Computed properties of IrRhSn (Pnma)

This crystal was modelled from Rh2Sn (Pnma) by replacing 50% of the Rh by Ir in an ordered pattern.

How was it computed?
Structure relaxed by r2SCAN in our DFT code. Relaxed separately: the hybrid HSE06 (our DFT code) and PBEsol (our DFT code).

Computing times, on virtual CPUs of a shared AMD EPYC server
Method | k-points | One run
r2SCAN (our DFT code) | 6×8×4 | 1.9 min on 1 CPU
r2SCAN (VASP) | 6×8×4 | not given
PBEsol (our DFT code) | 6×8×4 | 79 s on 1 CPU
SCAN (VASP) | 6×8×4 | not given
HSEsol+SOC (our DFT code) | 6×8×4 | 8.6 min on 16 CPUs
HSE06 (our DFT code) | 6×8×4 | 1.7 min on 8 CPUs
One run is the wall time to compute the 12-atom cell from scratch, at fixed geometry with those k-points, plus any analysis of its bands, orbitals and charges, which differs between methods.

HSE06 tends to make a metal's bands too wide and its moments too large, so a GGA is often nearer to measurement. The density of states is a broadened average over interpolated bands, and can be 20% or more from the value at the Fermi level itself.

Where are the atoms?
data_IrRhSn
_symmetry_space_group_name_H-M 'Pnma'
_symmetry_Int_Tables_number 62
_cell_length_a 5.605
_cell_length_b 4.17
_cell_length_c 8.147
_cell_angle_alpha 90
_cell_angle_beta 90
_cell_angle_gamma 90
loop_
_atom_site_label
_atom_site_fract_x
_atom_site_fract_y
_atom_site_fract_z
Rh1 0.063 0.25 0.7724
Ir1 0.1544 0.25 0.4292
Sn1 0.1759 0.25 0.1017

What does the calculation predict?
Property | Method and value
Formation energy (eV/atom) | r2SCAN gives −0.168, HSE06 gives −0.321, PBEsol gives −0.168
Volume per atom (Å³) | r2SCAN gives 15.87, HSE06 gives 15.68, PBEsol gives 15.65
Bulk modulus (GPa) | PBEsol gives 227
Density of states within 0.4 eV of E_F (states/eV per atom) | r2SCAN gives 0.60, HSE06 gives 0.42, PBEsol gives 0.65
Shear modulus (GPa) | PBEsol gives 77
Debye temperature from elasticity (K) | PBEsol gives 307

It has no band gap in r2SCAN, and the states at the Fermi level are mainly Rh d and Ir d. It has none in HSEsol+SOC or HSE06 either. The machine-learned potential PET-MAD-S 1.6 disagrees on the shear modulus, giving 54 GPa.

What is known of its stability?
At 0 K, the machine-learned potential PET-MAD-S 1.6 finds no imaginary vibration in a supercell of 48 atoms.